Relaxed structures: NbOSe

Sheets with different numbers of (0001) layers were taken from layered NbOSe, stacked as in the bulk. Indices refer to the conventional cell of the ordered crystal (P63mc). Each sheet stands free in vacuum, and its atoms and in-plane lattice relaxed.

A sheet of NbOSe (P63mc), 1 layer, relaxed in PBE+D3(BJ) (GPAW):
3
Lattice="3.1941 0 0 -1.5971 2.7662 0 0 0 15.8236" pbc="T T F"
O 0 1.844 6.506
Nb 0 0 7.498
Se 0 1.844 9.324

A sheet of NbOSe (P63mc), 2 layers, relaxed in PBE+D3(BJ) (GPAW):
6
Lattice="3.1919 0 0 -1.596 2.7643 0 0 0 21.443" pbc="T T F"
O 0 1.843 6.486
Nb 0 0 7.481
Se 0 1.843 9.305
O 1.596 0.921 12.143
Nb 0 0 13.138
Se 1.596 0.921 14.961
